Relaxed structures: AlSb

Hydrostatic pressure was applied to AlSb. The atoms and the lattice relaxed at each pressure.

AlSb (F-43m), at 2 GPa, relaxed in PBE (GPAW):
{"group": "F-43m", "cell": {"a": 6.142}, "sites": [["Al", "4a", 0, 0, 0], ["Sb", "4d", 0.25, 0.25, 0.75]]}

AlSb (F-43m), at 4 GPa, relaxed in PBE (GPAW):
{"group": "F-43m", "cell": {"a": 6.077}, "sites": [["Al", "4a", 0, 0, 0], ["Sb", "4d", 0.25, 0.25, 0.75]]}

AlSb (F-43m), at 4 GPa, relaxed in r2SCAN (GPAW):
{"group": "F-43m", "cell": {"a": 6.044}, "sites": [["Al", "4a", 0, 0, 0], ["Sb", "4d", 0.25, 0.25, 0.75]]}

AlSb (F-43m), at 8 GPa, relaxed in PBEsol (Quantum ESPRESSO):
{"group": "F-43m", "cell": {"a": 5.922}, "sites": [["Al", "4a", 0, 0, 0], ["Sb", "4d", 0.25, 0.25, 0.75]]}

AlSb (F-43m), at 8 GPa, relaxed in PBE (GPAW):
{"group": "F-43m", "cell": {"a": 5.97}, "sites": [["Al", "4a", 0, 0, 0], ["Sb", "4d", 0.25, 0.25, 0.75]]}

AlSb (F-43m), at 8 GPa, relaxed in r2SCAN (GPAW):
{"group": "F-43m", "cell": {"a": 5.945}, "sites": [["Al", "4a", 0, 0, 0], ["Sb", "4d", 0.25, 0.25, 0.75]]}
